Relaxed structures: GeTiO4

In GeTiO4, every Ge atom was replaced by C or Sn. Each began in the structure of GeTiO4, and the atoms and the lattice relaxed within its symmetry.

SnTiO4 (I41md), relaxed in PBE (VASP):
{"group": "I4_1md", "cell": {"a": 6.703, "c": 6.235}, "sites": [["O", "8b", 0, 0.3041, 0.7635], ["O", "8b", 0, 0.3075, 0.2378], ["Sn", "4a", 0, 0, 0.2503], ["Ti", "4a", 0, 0, 0.7471]]}

SnTiO4 (I41md), held on the lattice of GeTiO4, relaxed in PBE (VASP):
{"group": "I4_1md", "cell": {"a": 6.437, "c": 5.938}, "sites": [["O", "8b", 0, 0.2988, 0.7625], ["O", "8b", 0, 0.3046, 0.2382], ["Sn", "4a", 0, 0, 0.2513], ["Ti", "4a", 0, 0, 0.7473]]}
